Relaxed structures: ScAg2Al

In ScAg2Al, every Al atom was replaced by Mg, Ga or In. Each began in the structure of ScAg2Al, and the atoms and the lattice relaxed within its symmetry.

ScAg2Al (Fm-3m), relaxed in r2SCAN (GPAW):
{"group": "Fm-3m", "cell": {"a": 6.562}, "sites": [["Ag", "8c", 0.25, 0.25, 0.25], ["Al", "4a", 0, 0, 0], ["Sc", "4b", 0, 0, 0.5]]}

ScAg2Mg (Fm-3m), relaxed in PBEsol (VASP):
{"group": "Fm-3m", "cell": {"a": 6.656}, "sites": [["Ag", "8c", 0.25, 0.25, 0.25], ["Mg", "4a", 0, 0, 0], ["Sc", "4b", 0, 0, 0.5]]}

ScAg2Mg (Fm-3m), relaxed in LDA (GPAW):
{"group": "Fm-3m", "cell": {"a": 6.564}, "sites": [["Ag", "8c", 0.25, 0.25, 0.25], ["Mg", "4a", 0, 0, 0], ["Sc", "4b", 0, 0, 0.5]]}

ScAg2Ga (Fm-3m), relaxed in LDA (GPAW):
{"group": "Fm-3m", "cell": {"a": 6.415}, "sites": [["Ag", "8c", 0.25, 0.25, 0.25], ["Ga", "4a", 0, 0, 0], ["Sc", "4b", 0, 0, 0.5]]}

ScAg2Ga (Fm-3m), relaxed in r2SCAN (GPAW):
{"group": "Fm-3m", "cell": {"a": 6.547}, "sites": [["Ag", "8c", 0.25, 0.25, 0.25], ["Ga", "4a", 0, 0, 0], ["Sc", "4b", 0, 0, 0.5]]}

ScAg2Mg (Fm-3m), held on the lattice of ScAg2Al, relaxed in PBEsol (VASP):
{"group": "Fm-3m", "cell": {"a": 6.512}, "sites": [["Ag", "8c", 0.25, 0.25, 0.25], ["Mg", "4a", 0, 0, 0], ["Sc", "4b", 0, 0, 0.5]]}

ScAg2Mg (Fm-3m), held on the lattice of ScAg2Al, relaxed in LDA (GPAW):
{"group": "Fm-3m", "cell": {"a": 6.439}, "sites": [["Ag", "8c", 0.25, 0.25, 0.25], ["Mg", "4a", 0, 0, 0], ["Sc", "4b", 0, 0, 0.5]]}
